Relaxed structures: PtNiGeSi

A uniaxial stress strained PtNiGeSi along [010]. Positive strain is tensile. Indices refer to the conventional cell of the ordered crystal (Pmn21). The atoms and the rest of the lattice relaxed, so that the only stress is the imposed one.

PtNiGeSi (Pmn21), +1% uniaxial strain along [010], relaxed in PBE (GPAW):
{"group": "Pmn2_1", "cell": {"a": 3.511, "b": 5.65, "c": 5.917}, "sites": [["Ge", "2a", 0, 0.9374, 0.4225], ["Ni", "2a", 0, 0.7413, 0.8067], ["Pt", "2a", 0, 0.2748, 0.6857], ["Si", "2a", 0, 0.4268, 0.0851]]}

PtNiGeSi (Pmn21), +2% uniaxial strain along [010], relaxed in PBE (GPAW):
{"group": "Pmn2_1", "cell": {"a": 3.491, "b": 5.705, "c": 5.905}, "sites": [["Ge", "2a", 0, 0.938, 0.4238], ["Ni", "2a", 0, 0.7397, 0.8066], ["Pt", "2a", 0, 0.2755, 0.6852], ["Si", "2a", 0, 0.4267, 0.0844]]}

PtNiGeSi (Pmn21), +3% uniaxial strain along [010], relaxed in PBE (GPAW):
{"group": "Pmn2_1", "cell": {"a": 3.472, "b": 5.761, "c": 5.894}, "sites": [["Ge", "2a", 0, 0.9386, 0.4251], ["Ni", "2a", 0, 0.7382, 0.8064], ["Pt", "2a", 0, 0.2761, 0.6848], ["Si", "2a", 0, 0.4267, 0.0837]]}

PtNiGeSi (Pmn21), +3% uniaxial strain along [010], other dimensions held, relaxed in PBE (GPAW):
{"group": "Pmn2_1", "cell": {"a": 3.533, "b": 5.761, "c": 5.927}, "sites": [["Ge", "2a", 0, 0.9384, 0.4234], ["Ni", "2a", 0, 0.7369, 0.8055], ["Pt", "2a", 0, 0.2744, 0.6861], ["Si", "2a", 0, 0.4293, 0.085]]}
